Relaxed structures: K2CaSn2S4

In K2CaSn2S4, a fraction x of the Sn atoms was replaced by Ge. Every composition used one cell of 9 atoms with 2 of these sites, and the atoms and the lattice relaxed.

K2CaSn2S4 (C2/m), relaxed in AM05 (SIESTA):
{"group": "C2/m", "cell": {"a": 16.295, "b": 4.061, "c": 10.118, "beta": 124.8}, "sites": [["Ca", "2a", 0, 0, 0], ["K", "4i", 0.1227, 0, 0.7856], ["S", "4i", 0.0227, 0.5, 0.2137], ["S", "4i", 0.2111, 0, 0.174], ["Sn", "4i", 0.2077, 0.5, 0.3478]]}

K2CaSnGeS4 (Cm), relaxed in r2SCAN (our DFT code):
{"group": "Cm", "cell": {"a": 16.644, "b": 3.943, "c": 8.166, "beta": 117.78}, "sites": [["Ca", "2a", 0.4988, 0.5, 0.9993], ["Ge", "2a", 0.3078, 0, 0.9413], ["K", "2a", 0.1188, 0, 0.5496], ["K", "2a", 0.3855, 0.5, 0.4653], ["S", "2a", 0.0408, 0.5, 0.7921], ["S", "2a", 0.1843, 0, 0.2498], ["S", "2a", 0.3138, 0.5, 0.759], ["S", "2a", 0.4506, 0, 0.1928], ["Sn", "2a", 0.1996, 0.5, 0.0509]]}

K2CaSnGeS4 (Cm), relaxed in AM05 (SIESTA):
{"group": "Cm", "cell": {"a": 16.573, "b": 3.937, "c": 8.132, "beta": 117.28}, "sites": [["Ca", "2a", 0.0008, 0, 0.0001], ["Ge", "2a", 0.1915, 0.5, 0.0558], ["K", "2a", 0.1161, 0, 0.5376], ["K", "2a", 0.3806, 0.5, 0.4479], ["S", "2a", 0.0469, 0.5, 0.8024], ["S", "2a", 0.1857, 0, 0.2414], ["S", "2a", 0.3158, 0.5, 0.7489], ["S", "2a", 0.4618, 0, 0.2123], ["Sn", "2a", 0.3008, 0, 0.9536]]}

K2CaGe2S4 (C2/m), relaxed in r2SCAN (our DFT code):
{"group": "C2/m", "cell": {"a": 16.272, "b": 3.837, "c": 8.108, "beta": 117.87}, "sites": [["Ca", "2a", 0, 0, 0], ["Ge", "4i", 0.1977, 0.5, 0.0509], ["K", "4i", 0.1192, 0, 0.5436], ["S", "4i", 0.0497, 0.5, 0.802], ["S", "4i", 0.1888, 0, 0.2413]]}

K2CaGe2S4 (C2/m), relaxed in AM05 (SIESTA):
{"group": "C2/m", "cell": {"a": 16.224, "b": 3.83, "c": 8.074, "beta": 117.33}, "sites": [["Ca", "2a", 0, 0, 0], ["Ge", "4i", 0.1974, 0.5, 0.0478], ["K", "4i", 0.1201, 0, 0.5462], ["S", "4i", 0.0474, 0.5, 0.7977], ["S", "4i", 0.1882, 0, 0.2417]]}
